Computed properties of Ta5Pd (P4/mmm)

The starting structure is a calculated one from the Alexandria database (agm005546595).

Our DFT code relaxed the cell in r2SCAN, with our DFT code's soft PAW datasets, plane waves to 500 eV, Gaussian smearing of 0.1 eV. That geometry also served for the hybrid HSE06 (our DFT code). A copy was also relaxed with PBEsol (our DFT code) and the machine-learned potential PET-OMAD-S.

Computing times, on virtual CPUs of a shared AMD EPYC server
Method | k-points | One run
r2SCAN (our DFT code) | 11×11×4 | 41 s on 1 CPU
r2SCAN (VASP) | 11×11×4 | not given
PBEsol (our DFT code) | 11×11×4 | 23 s on 1 CPU
OFR2 (VASP) | 11×11×4 | not given
r2SCAN+SOC (our DFT code) | 11×11×4 | 95 s on 1 CPU
HSE06 (our DFT code) | 10×10×4 | 83 s on 6 CPUs
HISS (our DFT code) | 10×10×4 | 67 s on 6 CPUs
PET-OMAD-S | n/a | under 1 s on 1 CPU
One run is the wall time to compute the 6-atom cell from scratch, at fixed geometry with those k-points, plus any analysis of its bands, orbitals and charges, which differs between methods.

HSE06 tends to make a metal's bands too wide and its moments too large, so a GGA is often nearer to measurement. The density of states is a broadened average over interpolated bands, and can be 20% or more from the value at the Fermi level itself.

Property | r2SCAN | HSE06 | PBEsol | PET-OMAD-S
Formation energy (eV/atom) | −0.080 | n/a | −0.087 | −0.096
Volume per atom (Å³) | 17.50 | n/a | 17.17 | 17.19
Bulk modulus (GPa) | n/a | n/a | 214 | 191
Density of states at E_F (states/eV per atom) | 0.92 | 0.75 | 0.97 | n/a
Shear modulus (GPa) | n/a | n/a | 60 | 45
Debye temperature from elasticity (K) | n/a | n/a | 250 | 217
Highest phonon at Γ (cm⁻¹) | n/a | n/a | 175 | 173

It has no band gap in r2SCAN, and the states at the Fermi level are mainly Ta d. It has none in HSE06 or HISS either.

At 0 K, PBEsol finds no imaginary vibration at the zone centre.

data_Ta5Pd
_symmetry_space_group_name_H-M 'P4/mmm'
_symmetry_Int_Tables_number 123
_cell_length_a 3.298
_cell_length_b 3.298
_cell_length_c 9.658
_cell_angle_alpha 90
_cell_angle_beta 90
_cell_angle_gamma 90
loop_
_atom_site_label
_atom_site_fract_x
_atom_site_fract_y
_atom_site_fract_z
Pd1 0.5 0.5 0.5
Ta1 0 0 0
Ta2 0 0 0.3342
Ta3 0.5 0.5 0.1709